Cubic TiIrCoCu from first principles

TiIrCoCu was modelled from TiIrCoAl (F-43m) by replacing Al by Cu.

We optimised the atoms and lattice with plane-wave r2SCAN in VASP, keeping the symmetry. We then ran PBEsol+SOC (VASP) on the result. For comparison we relaxed it with PBEsol (VASP).

Computing times, on virtual CPUs of a shared AMD EPYC server
Method | k-points | One run
r2SCAN (VASP) | 11×11×11 | not given
PBEsol (VASP) | 11×11×11 | not given
PBEsol+SOC (VASP) | 11×11×11 | not given
r2SCAN+rVV10 (VASP) | 11×11×11 | not given
RPA@PBEsol (VASP) | n/a | not given
PBEsol+DMFT (w2dynamics) | 18×18×18 | 12 min on 8 CPUs
One run is the wall time to compute the 4-atom cell from scratch, at fixed geometry with those k-points, plus any analysis of its bands, orbitals and charges, which differs between methods. The RPA's time for a cell covers about twenty starts of its program, on the primitive cell and several k-meshes, which count as one run. DMFT's k-points and times are for primitive cells, which can have fewer atoms, and one run covers its bands and all the iterations of its loop.

A machine-learned potential finds that this structure, once disturbed, distorts and gains at least 23 meV per atom. r2SCAN tends to overstate a metal's moments. The density of states is a broadened average over interpolated bands, and can be 20% or more from the value at the Fermi level itself. Bulk TiIrCoCu was computed with parallel spins. At its relaxed geometry under PBEsol, the lower of two antiparallel starts ends within 15 meV per magnetic atom, so the true order is left open. That test may not hold for r2SCAN, which finds much larger moments.

The crystal is cubic, F-43m (No. 216), with a = 5.953 Å. Its sites are Cu 4b (0, 0, 1/2); Ti 4a (0, 0, 0); Co 4c (1/4, 1/4, 1/4); Ir 4d (1/4, 1/4, 3/4).

Formation energy (eV/atom): r2SCAN gives −0.330, PBEsol gives −0.302
Spin moment per atom (μB): r2SCAN gives 0.22, PBEsol gives 0.12, PBEsol+SOC gives 0.14
Volume per atom (Å³): r2SCAN gives 13.18, PBEsol gives 12.70
Bulk modulus (GPa): r2SCAN gives 195, PBEsol gives 223
Density of states at E_F (states/eV per atom): r2SCAN gives 0.92, PBEsol gives 1.18, PBEsol+SOC gives 1.14
Shear modulus (GPa): r2SCAN gives 49, PBEsol gives 48

It has no band gap in r2SCAN. Dynamical mean-field theory (PBEsol+DMFT in w2dynamics; U = 7.3 eV and J = 0.88 eV on Co d; U = 3.7 eV and J = 0.57 eV on Ti d) describes the paramagnet at 600 K. Such results depend on U and J. The paramagnet is a Fermi liquid. It has a mass enhancement of 1.5 and no large unscreened d moment.

At 0 K, PBEsol finds no imaginary vibration at the zone centre. The RPA's numerical error is about 5 meV per atom in a crystal with a clear gap and 15 in one without (40 in a magnetic metal), or at times three times that, so it doesn't resolve smaller differences. Its formation energies count from magnetic elements whose own energies can be 0.1 to 0.2 eV per atom off. In RPA@PBEsol (VASP), at the r2SCAN geometry and so with some strain energy, this crystal's formation energy from the elements is −0.292 eV/atom.